Relaxed structures: Sn2S3Se

In Sn2S3Se, every Sn atom was replaced by Ge, Zr or Hf. Each began in the structure of Sn2S3Se, and the atoms and the lattice relaxed within its symmetry.

Ge2S3Se (P3m1), relaxed in PBE+D3(BJ) (GPAW) (doubtful):
{"group": "P3m1", "cell": {"a": 3.451, "c": 11.567}, "sites": [["Ge", "1b", "1/3", "2/3", 0.3777], ["Ge", "1c", "2/3", "1/3", 0.8666], ["S", "1a", 0, 0, 0.4974], ["S", "1b", "1/3", "2/3", 0.7472], ["S", "1c", "2/3", "1/3", 0.2575], ["Se", "1a", 0, 0, 0.0037]]}
